Relaxed structures: Ge2SnC2

In Ge2SnC2, every Sn atom was replaced by Si or Pb. Each began in the structure of Ge2SnC2, and the atoms and the lattice relaxed within its symmetry.

Ge2SnC2 (Ima2), unstable to distortion according to a learned potential, relaxed in PBEsol (VASP):
{"group": "Ima2", "cell": {"a": 2.641, "b": 6.372, "c": 19.166}, "sites": [["C", "4b", 0.25, 0.5528, 0.824], ["C", "4b", 0.25, 0.555, 0.6637], ["Ge", "4b", 0.25, 0.7052, 0.0835], ["Ge", "4b", 0.25, 0.7224, 0.2462], ["Sn", "4b", 0.25, 0.7412, 0.4326]]}

Ge2SiC2 (Ima2), unstable to distortion according to a learned potential, relaxed in r2SCAN (VASP):
{"group": "Ima2", "cell": {"a": 2.587, "b": 5.42, "c": 18.942}, "sites": [["C", "4b", 0.25, 0.5724, 0.6627], ["C", "4b", 0.25, 0.576, 0.8451], ["Ge", "4b", 0.25, 0.7144, 0.2524], ["Ge", "4b", 0.25, 0.7389, 0.0635], ["Si", "4b", 0.25, 0.6969, 0.4264]]}

Ge2SiC2 (Ima2), unstable to distortion according to a learned potential, relaxed in PBEsol (VASP):
{"group": "Ima2", "cell": {"a": 2.583, "b": 5.406, "c": 18.874}, "sites": [["C", "4b", 0.25, 0.571, 0.6623], ["C", "4b", 0.25, 0.5745, 0.845], ["Ge", "4b", 0.25, 0.7153, 0.2524], ["Ge", "4b", 0.25, 0.7386, 0.0632], ["Si", "4b", 0.25, 0.6996, 0.427]]}

Ge2PbC2 (Ima2), unstable to distortion according to a learned potential, relaxed in PBEsol (VASP):
{"group": "Ima2", "cell": {"a": 2.67, "b": 6.649, "c": 19.23}, "sites": [["C", "4b", 0.25, 0.5472, 0.8165], ["C", "4b", 0.25, 0.5503, 0.6626], ["Ge", "4b", 0.25, 0.6994, 0.0912], ["Ge", "4b", 0.25, 0.7202, 0.2451], ["Pb", "4b", 0.25, 0.7418, 0.4346]]}

Ge2PbC2 (Ima2), held on the lattice of Ge2SnC2, relaxed in r2SCAN (VASP):
{"group": "Ima2", "cell": {"a": 2.642, "b": 6.443, "c": 19.32}, "sites": [["C", "4b", 0.25, 0.5502, 0.818], ["C", "4b", 0.25, 0.5549, 0.6639], ["Ge", "4b", 0.25, 0.7025, 0.088], ["Ge", "4b", 0.25, 0.7204, 0.2452], ["Pb", "4b", 0.25, 0.74, 0.4349]]}

Ge2PbC2 (Ima2), held on the lattice of Ge2SnC2, relaxed in PBEsol (VASP):
{"group": "Ima2", "cell": {"a": 2.642, "b": 6.368, "c": 19.168}, "sites": [["C", "4b", 0.25, 0.5496, 0.8181], ["C", "4b", 0.25, 0.5539, 0.6639], ["Ge", "4b", 0.25, 0.7009, 0.0881], ["Ge", "4b", 0.25, 0.7153, 0.2452], ["Pb", "4b", 0.25, 0.741, 0.4347]]}
